Relaxed structures: CdCoF4

Shear strain was applied to CdCoF4 between [001] and [100]. The strain is the decrease of the right angle between them, in hundredths of a radian. Indices refer to the conventional cell of the ordered crystal (Cmmm). On the tetragonal axes of the simpler crystal in which Cd and Co aren't told apart, [001] is of the type <001> and [100] is of the type <110>. Only the atoms relaxed in the strained cells.

CdCoF4 (Cmmm), +1.5% shear strain between [001] and [100], spin-polarized, relaxed in PBEsol (GPAW):
{"group": "C2/m", "cell": {"a": 6.919, "b": 6.936, "c": 3.318, "beta": 90.86}, "sites": [["Cd", "2a", 0, 0, 0], ["Co", "2d", 0, 0.5, 0.5], ["F", "4g", 0, 0.3197, 0], ["F", "4i", 0.2131, 0, 0.5035]]}

CdCoF4 (Cmmm), +3% shear strain between [001] and [100], spin-polarized, relaxed in PBEsol (GPAW):
{"group": "C2/m", "cell": {"a": 6.92, "b": 6.936, "c": 3.318, "beta": 91.72}, "sites": [["Cd", "2a", 0, 0, 0], ["Co", "2d", 0, 0.5, 0.5], ["F", "4g", 0, 0.3197, 0], ["F", "4i", 0.2131, 0, 0.5069]]}

CdCoF4 (Cmmm), +4.5% shear strain between [001] and [100], spin-polarized, relaxed in PBEsol (GPAW):
{"group": "C2/m", "cell": {"a": 6.921, "b": 6.936, "c": 3.318, "beta": 92.58}, "sites": [["Cd", "2a", 0, 0, 0], ["Co", "2d", 0, 0.5, 0.5], ["F", "4g", 0, 0.3197, 0], ["F", "4i", 0.2132, 0, 0.5104]]}
